Relaxed structures: ZrN

In ZrN, every Zr atom was replaced by Ti or Hf. Each began in the structure of ZrN, and the atoms and the lattice relaxed within its symmetry.

TiN (Fm-3m), held on the lattice of ZrN, relaxed in LDA (VASP):
{"group": "Fm-3m", "cell": {"a": 4.531}, "sites": [["N", "4a", 0, 0, 0], ["Ti", "4b", 0, 0, 0.5]]}
